Relaxed structures: GeSiO4

One point defect at a time was put into GeSiO4: O vacancy (next to 2 Ge and 1 Si); O vacancy (next to 1 Ge and 2 Si); Si vacancy. The perfect cell has 24 atoms. Its lattice was held, and the atoms relaxed.

A neutral O vacancy (next to 2 Ge and 1 Si) in GeSiO4 (P-421m), 24-atom cell, relaxed in r2SCAN (VASP):
23
Lattice="4.295 0 -4.295 -4.295 0 -4.295 0 5.561 4.295" pbc="T T T"
O -1.31 0.757 -5.645
O 0.844 2.164 -5.139
Ge 0.02 0.686 -4.315
Si -0.072 3.363 -4.223
O -0.656 4.785 -3.639
O -0.87 2.121 -3.425
O -2.944 0.772 -2.974
O 1.35 0.757 -2.985
O 1.334 3.412 -3.049
Si 2.208 2.086 -2.208
Si -2.141 2.152 -2.154
Ge 2.148 4.852 -2.148
Ge -2.571 4.888 -1.724
O -1.321 0.772 -1.351
O -1.316 3.449 -1.29
O 3.049 3.412 -1.334
O 0.881 2.176 -0.881
O 0.832 4.79 -0.832
Ge 0.042 0.707 -0.042
Si 0.014 3.451 -0.014
O -0.82 2.131 0.82
O -0.806 4.802 0.806
O 1.29 3.449 1.316

A neutral O vacancy (next to 1 Ge and 2 Si) in GeSiO4 (P-421m), 24-atom cell, relaxed in r2SCAN (VASP):
23
Lattice="4.295 0 -4.295 -4.295 0 -4.295 0 5.561 4.295" pbc="T T T"
O -1.293 0.813 -5.588
O 0.886 2.192 -5.151
Si -0.017 3.493 -4.312
Ge 0.063 0.747 -4.232
O -0.841 4.815 -3.511
O -0.856 2.192 -3.409
O -3.007 0.744 -3.007
O 1.278 3.423 -3.017
O 1.357 0.748 -2.938
Si -2.231 2.073 -2.231
Si 2.124 2.076 -2.171
Ge 2.124 4.823 -2.171
Ge -1.873 4.643 -1.873
O -1.381 0.775 -1.381
O 2.98 3.4 -1.315
O 0.771 2.192 -0.896
O -3.511 4.815 -0.841
O 0.795 4.797 -0.823
Ge -0.055 0.722 -0.055
Si 0.118 3.473 0.118
O -0.896 2.192 0.771
O -0.823 4.797 0.795
O 1.289 3.376 1.289
